Relaxed structures: CsCdTlCl6

Films of CsCdTlCl6 with (11-20) faces were cut to different thicknesses. Each has the bulk's composition, and bare surfaces. The in-plane lattice was held at the bulk's, and all atoms relaxed.

CsCdTlCl6 (P312), relaxed in PBEsol:
{"group": "P312", "cell": {"a": 6.774, "c": 7.676}, "sites": [["Cd", "1b", 0, 0, 0.5], ["Cl", "6l", 0.3351, 0.0413, 0.304], ["Cs", "1c", "1/3", "2/3", 0], ["Tl", "1f", "2/3", "1/3", 0.5]]}

CsCdTlCl6 (P312), relaxed in r2SCAN+D3(BJ)-ATM:
{"group": "P312", "cell": {"a": 6.771, "c": 7.764}, "sites": [["Cd", "1b", 0, 0, 0.5], ["Cl", "6l", 0.3361, 0.0382, 0.3057], ["Cs", "1c", "1/3", "2/3", 0], ["Tl", "1f", "2/3", "1/3", 0.5]]}

The (11-20) surface of CsCdTlCl6 (P312), 6.8 Å film, relaxed in HSE06:
18
Lattice="7.796 0 0 0 11.878 0 0 0 18.9384" pbc="T T F"
Cl 2.076 3.179 6.031
Cl 2.594 8.138 6.758
Cl 4.73 0.157 7.87
Tl 2.965 1.951 7.893
Cl 1.285 11.803 7.857
Cs 0.434 5.814 7.96
Cd 3.148 9.99 8.148
Cl 4.996 3.694 8.307
Cl 5.773 8.725 8.899
Cl 2.023 2.786 10.039
Cl 2.8 9.633 10.632
Cd 4.648 4.051 10.79
Tl 4.831 7.89 11.045
Cs 7.362 11.753 10.979
Cl 6.511 5.864 11.082
Cl 3.066 6.096 11.069
Cl 5.202 2.199 12.18
Cl 5.72 9.118 12.908

The (11-20) surface of CsCdTlCl6 (P312), 6.8 Å film, relaxed in PBEsol:
18
Lattice="7.6736 0 0 0 11.734 0 0 0 18.9384" pbc="T T F"
Cl 1.962 3.177 6.069
Cl 2.552 8.019 6.823
Cl 4.75 0.153 7.889
Tl 2.942 1.933 7.891
Cl 1.319 11.627 7.864
Cs 0.522 5.715 8.103
Cd 3.216 9.848 8.177
Cl 4.91 3.687 8.289
Cl 5.697 8.644 8.879
Cl 1.977 2.777 10.06
Cl 2.763 9.554 10.649
Cd 4.458 3.981 10.762
Cs 7.152 11.582 10.835
Cl 2.923 6.02 11.049
Tl 4.732 7.8 11.047
Cl 6.355 5.76 11.075
Cl 5.121 2.152 12.116
Cl 5.712 9.044 12.869

The (11-20) surface of CsCdTlCl6 (P312), 6.8 Å film, relaxed in r2SCAN:
18
Lattice="7.842 0 0 0 11.7862 0 0 0 18.9384" pbc="T T F"
Cl 2.037 3.185 6.032
Cl 2.661 8.007 6.872
Cl 1.412 11.667 7.806
Cl 4.863 0.184 7.902
Tl 3.026 1.947 7.858
Cs 0.462 5.735 8.104
Cd 3.332 9.895 8.172
Cl 4.977 3.743 8.27
Cl 5.829 8.674 8.914
Cl 2.013 2.781 10.024
Cl 2.865 9.637 10.668
Cd 4.51 4.001 10.766
Cs 7.38 11.628 10.835
Cl 2.979 6.078 11.036
Cl 6.43 5.774 11.132
Tl 4.816 7.84 11.08
Cl 5.181 2.114 12.066
Cl 5.805 9.078 12.906

The (11-20) surface of CsCdTlCl6 (P312), 6.8 Å film, relaxed in r2SCAN+D3(BJ)-ATM:
18
Lattice="7.7678 0 0 0 11.7265 0 0 0 18.9384" pbc="T T F"
Cl 1.931 3.123 5.997
Cl 2.749 7.905 6.976
Tl 2.949 1.938 7.844
Cl 1.382 11.561 7.819
Cl 4.828 0.224 7.919
Cs 0.412 5.71 8.061
Cl 4.855 3.785 8.217
Cd 3.345 9.853 8.217
Cl 5.873 8.67 8.962
Cl 1.894 2.807 9.977
Cd 4.423 3.99 10.721
Cl 2.913 9.648 10.721
Cs 7.356 11.574 10.877
Cl 2.94 6.088 11.02
Cl 6.386 5.698 11.119
Tl 4.819 7.802 11.095
Cl 5.019 2.041 11.962
Cl 5.837 8.986 12.941

The (11-20) surface of CsCdTlCl6 (P312), 10.2 Å film, relaxed in HSE06:
27
Lattice="7.796 0 0 0 11.878 0 0 0 22.3262" pbc="T T F"
Cl 2.367 3.46 6.193
Cl 1.963 8.319 6.34
Cl 1.289 0.096 7.602
Cs 7.771 5.96 7.807
Cd 2.962 9.892 7.837
Cl 4.714 11.828 7.796
Tl 3.114 1.907 7.87
Cl 5.034 3.468 8.81
Cl 4.908 8.166 8.813
Cl 2.032 2.492 10.119
Cl 2.15 9.624 10.275
Cl 2.227 5.984 10.622
Cs 0 0.08 11.163
Cd 3.898 4.031 11.163
Tl 3.898 7.909 11.163
Cl 5.569 5.984 11.705
Cl 5.646 9.624 12.051
Cl 5.764 2.492 12.208
Cl 2.762 3.468 13.516
Cl 2.888 8.166 13.513
Tl 4.682 1.907 14.457
Cs 0.025 5.96 14.519
Cd 4.834 9.892 14.489
Cl 3.082 11.828 14.53
Cl 6.507 0.096 14.725
Cl 5.833 8.319 15.986
Cl 5.429 3.46 16.133

The (11-20) surface of CsCdTlCl6 (P312), 10.2 Å film, relaxed in PBEsol:
27
Lattice="7.6736 0 0 0 11.734 0 0 0 22.3262" pbc="T T F"
Cl 2.19 3.462 6.285
Cl 1.968 8.203 6.362
Cl 1.239 0.056 7.664
Cl 4.669 11.685 7.826
Tl 3.03 1.893 7.921
Cs 7.672 5.939 7.862
Cd 2.96 9.764 7.859
Cl 4.934 3.476 8.803
Cl 4.879 8.084 8.809
Cl 1.978 2.441 10.201
Cl 2.08 9.473 10.255
Cl 2.151 5.886 10.65
Cs 0 0.04 11.163
Cd 3.837 3.975 11.163
Tl 3.837 7.801 11.163
Cl 5.523 5.886 11.676
Cl 5.695 2.441 12.126
Cl 5.594 9.473 12.071
Cl 2.74 3.476 13.523
Cl 2.795 8.084 13.517
Tl 4.644 1.893 14.406
Cs 0.002 5.939 14.465
Cd 4.714 9.764 14.467
Cl 3.005 11.685 14.5
Cl 6.435 0.056 14.662
Cl 5.484 3.462 16.041
Cl 5.705 8.203 15.964

The (11-20) surface of CsCdTlCl6 (P312), 10.2 Å film, relaxed in r2SCAN:
27
Lattice="7.842 0 0 0 11.7862 0 0 0 22.3262" pbc="T T F"
Cl 2.313 3.491 6.265
Cl 1.959 8.219 6.392
Cl 1.32 0.074 7.598
Tl 3.139 1.899 7.889
Cs 7.782 5.899 7.892
Cd 3.011 9.797 7.852
Cl 4.767 11.729 7.868
Cl 5.053 3.498 8.794
Cl 4.936 8.087 8.784
Cl 2.066 2.451 10.171
Cl 2.174 9.566 10.294
Cl 2.22 5.932 10.649
Cs 0 0.075 11.163
Cd 3.921 4.006 11.163
Tl 3.921 7.849 11.163
Cl 5.622 5.932 11.677
Cl 5.668 9.566 12.032
Cl 5.776 2.451 12.155
Cl 2.789 3.498 13.532
Cl 2.906 8.087 13.542
Tl 4.703 1.899 14.437
Cs 0.06 5.899 14.434
Cd 4.831 9.797 14.475
Cl 3.075 11.729 14.458
Cl 6.522 0.074 14.728
Cl 5.883 8.219 15.934
Cl 5.529 3.491 16.061

The (11-20) surface of CsCdTlCl6 (P312), 10.2 Å film, relaxed in r2SCAN+D3(BJ)-ATM:
27
Lattice="7.7678 0 0 0 11.7265 0 0 0 22.3262" pbc="T T F"
Cl 2.415 3.499 6.245
Cl 1.923 8.155 6.415
Cl 1.327 0.082 7.568
Tl 3.161 1.883 7.88
Cs 7.71 5.817 7.914
Cd 2.989 9.733 7.863
Cl 4.77 11.645 7.93
Cl 5.083 3.441 8.848
Cl 4.903 8.032 8.784
Cl 2.008 2.502 10.102
Cl 2.148 9.546 10.305
Cl 2.18 5.918 10.652
Cs 0 0.123 11.163
Cd 3.884 3.991 11.163
Tl 3.884 7.822 11.163
Cl 5.588 5.918 11.674
Cl 5.62 9.546 12.021
Cl 5.759 2.502 12.224
Cl 2.685 3.441 13.478
Cl 2.865 8.032 13.542
Tl 4.607 1.883 14.446
Cs 0.057 5.817 14.412
Cl 2.998 11.645 14.396
Cd 4.779 9.733 14.463
Cl 6.441 0.082 14.758
Cl 5.845 8.155 15.911
Cl 5.353 3.499 16.081

The (11-20) surface of CsCdTlCl6 (P312), 13.6 Å film, relaxed in HSE06:
36
Lattice="7.796 0 0 0 11.878 0 0 0 25.714" pbc="T T F"
Cl 2.569 3.536 6.223
Cl 2.299 8.195 6.362
Cl 1.436 0.056 7.37
Cl 4.829 11.857 7.674
Cs 0.039 6.014 7.754
Cd 3.112 9.885 7.841
Tl 3.184 1.908 7.879
Cl 5.211 3.325 8.919
Cl 5.264 8.444 8.968
Cl 2.056 2.375 10.078
Cl 2.546 6.002 10.206
Cl 2.238 9.68 10.227
Cs 7.261 11.859 10.389
Cd 3.992 4.006 11.158
Tl 4.008 7.926 11.162
Cl 5.583 5.977 11.851
Cl 5.216 2.028 12.362
Cl 5.346 9.766 12.39
Cl 2.45 3.827 13.324
Cl 2.58 7.967 13.353
Cl 2.213 0.038 13.863
Tl 3.788 1.987 14.552
Cd 3.804 9.945 14.556
Cs 0.535 5.92 15.325
Cl 5.25 0.063 15.508
Cl 5.558 3.741 15.487
Cl 5.74 8.314 15.636
Cl 2.532 2.505 16.746
Cl 2.585 9.264 16.795
Tl 4.612 7.847 17.835
Cd 4.684 3.946 17.873
Cs 7.757 0.075 17.96
Cl 2.967 5.918 18.04
Cl 6.36 5.995 18.344
Cl 5.497 2.256 19.352
Cl 5.227 9.475 19.491

The (11-20) surface of CsCdTlCl6 (P312), 13.6 Å film, relaxed in PBEsol:
36
Lattice="7.6736 0 0 0 11.734 0 0 0 25.714" pbc="T T F"
Cl 2.486 3.55 6.333
Cl 2.323 8.083 6.441
Cl 1.438 0.027 7.437
Cl 4.831 11.701 7.715
Cs 0.107 5.946 7.786
Cd 3.146 9.756 7.916
Tl 3.155 1.889 7.958
Cl 5.175 3.283 8.971
Cl 5.261 8.36 8.997
Cl 2.013 2.345 10.164
Cl 2.519 5.916 10.205
Cl 2.231 9.594 10.273
Cs 7.16 11.709 10.386
Cd 3.934 3.954 11.187
Tl 3.98 7.827 11.191
Cl 5.545 5.873 11.884
Cl 5.144 1.978 12.345
Cl 5.306 9.683 12.411
Cl 2.368 3.816 13.303
Cl 2.53 7.845 13.369
Cl 2.129 0.006 13.83
Tl 3.694 1.96 14.523
Cd 3.74 9.821 14.527
Cs 0.514 5.842 15.328
Cl 5.442 3.727 15.441
Cl 5.155 0.049 15.51
Cl 5.661 8.212 15.55
Cl 2.413 2.493 16.717
Cl 2.498 9.149 16.743
Cd 4.528 3.889 17.799
Tl 4.519 7.756 17.756
Cs 7.567 0.079 17.928
Cl 2.843 5.834 17.999
Cl 6.236 5.894 18.278
Cl 5.35 2.216 19.273
Cl 5.187 9.417 19.381

The (11-20) surface of CsCdTlCl6 (P312), 13.6 Å film, relaxed in r2SCAN:
36
Lattice="7.842 0 0 0 11.7862 0 0 0 25.714" pbc="T T F"
Cl 2.54 3.59 6.323
Cl 2.294 8.073 6.468
Cl 1.472 0.037 7.371
Cl 4.881 11.754 7.667
Cs 7.832 5.92 7.848
Tl 3.214 1.896 7.91
Cd 3.166 9.792 7.883
Cl 5.263 3.301 8.935
Cl 5.319 8.406 8.971
Cl 2.088 2.329 10.14
Cl 2.588 5.956 10.175
Cl 2.283 9.662 10.279
Cs 7.296 11.764 10.334
Cd 4.012 3.975 11.166
Tl 4.041 7.874 11.18
Cl 5.641 5.92 11.856
Cl 5.228 1.972 12.334
Cl 5.375 9.745 12.396
Cl 2.467 3.852 13.318
Cl 2.614 7.866 13.38
Cl 2.201 0.027 13.858
Tl 3.801 1.981 14.534
Cd 3.83 9.868 14.548
Cl 5.559 3.769 15.435
Cs 0.546 5.871 15.38
Cl 5.254 0.063 15.54
Cl 5.754 8.222 15.574
Cl 2.523 2.513 16.743
Cl 2.579 9.194 16.779
Cd 4.676 3.899 17.831
Tl 4.628 7.789 17.804
Cs 0.01 0.027 17.866
Cl 2.961 5.861 18.047
Cl 6.37 5.931 18.343
Cl 5.548 2.18 19.247
Cl 5.302 9.483 19.391

The (11-20) surface of CsCdTlCl6 (P312), 13.6 Å film, relaxed in r2SCAN+D3(BJ)-ATM:
36
Lattice="7.7678 0 0 0 11.7265 0 0 0 25.714" pbc="T T F"
Cl 2.51 3.63 6.398
Cl 2.225 7.984 6.561
Cl 1.414 0.042 7.376
Cl 4.825 11.69 7.642
Tl 3.167 1.885 7.931
Cd 3.106 9.744 7.911
Cs 7.684 5.851 7.971
Cl 5.255 3.241 8.972
Cl 5.308 8.403 8.995
Cl 2.062 2.305 10.166
Cl 2.602 5.931 10.155
Cl 2.282 9.66 10.323
Cs 7.198 11.702 10.325
Cd 4 3.955 11.177
Tl 4.034 7.843 11.189
Cl 5.645 5.889 11.852
Cl 5.184 1.942 12.353
Cl 5.355 9.704 12.425
Cl 2.413 3.841 13.289
Cl 2.584 7.806 13.361
Cl 2.123 0.026 13.862
Tl 3.734 1.98 14.525
Cd 3.768 9.818 14.537
Cl 5.486 3.797 15.391
Cs 0.569 5.839 15.389
Cl 5.706 8.168 15.548
Cl 5.166 0.068 15.559
Cl 2.46 2.539 16.719
Cl 2.512 9.104 16.742
Cs 0.083 11.714 17.743
Cd 4.662 3.881 17.803
Tl 4.601 7.748 17.783
Cl 2.943 5.827 18.072
Cl 6.354 5.906 18.338
Cl 5.543 2.121 19.153
Cl 5.258 9.494 19.316
